Relaxed structures: ZnTe

In ZnTe, a fraction x of the Te atoms was replaced by S. Every composition used one cell of 12 atoms with 6 of these sites, and the atoms and the lattice relaxed.

Zn6Te5S (P31m), relaxed in HSE06 (VASP):
{"group": "P31m", "cell": {"a": 7.36, "c": 6.981}, "sites": [["S", "1a", 0, 0, 0.6183], ["Te", "2b", "1/3", "2/3", 0.6198], ["Te", "3c", 0, 0.6758, 0.1215], ["Zn", "1a", 0, 0, 0.9587], ["Zn", "2b", "1/3", "2/3", 0.9994], ["Zn", "3c", 0, 0.694, 0.5034]]}

Zn6Te5S (P31m), relaxed in PBEsol (VASP):
{"group": "P31m", "cell": {"a": 7.268, "c": 6.9}, "sites": [["S", "1a", 0, 0, 0.3819], ["Te", "2b", "1/3", "2/3", 0.3801], ["Te", "3c", 0, 0.3238, 0.8782], ["Zn", "1a", 0, 0, 0.0428], ["Zn", "2b", "1/3", "2/3", 0.0004], ["Zn", "3c", 0, 0.3054, 0.4966]]}

Zn3TeS2 (Cmc21), relaxed in PBEsol (VASP):
{"group": "Cmc2_1", "cell": {"a": 11.851, "b": 6.822, "c": 6.476}, "sites": [["S", "8b", 0.1716, 0.3392, 0.1196], ["Te", "4a", 0, 0.1727, 0.6216], ["Zn", "4a", 0, 0.1996, 0.023], ["Zn", "8b", 0.1809, 0.3454, 0.4806]]}

Zn3TeS2 (Cmc21), relaxed in r2SCAN (VASP):
{"group": "Cmc2_1", "cell": {"a": 11.934, "b": 6.862, "c": 6.519}, "sites": [["S", "8b", 0.1715, 0.3383, 0.3804], ["Te", "4a", 0, 0.1739, 0.8783], ["Zn", "4a", 0, 0.1982, 0.4775], ["Zn", "8b", 0.1808, 0.3461, 0.0192]]}

Zn6TeS5 (P31m), relaxed in r2SCAN (VASP):
{"group": "P31m", "cell": {"a": 6.736, "c": 6.382}, "sites": [["S", "2b", "1/3", "2/3", 0.8791], ["S", "3c", 0, 0.6576, 0.3803], ["Te", "1a", 0, 0, 0.8779], ["Zn", "1a", 0, 0, 0.4699], ["Zn", "2b", "1/3", "2/3", 0.5102], ["Zn", "3c", 0, 0.6369, 0.0142]]}
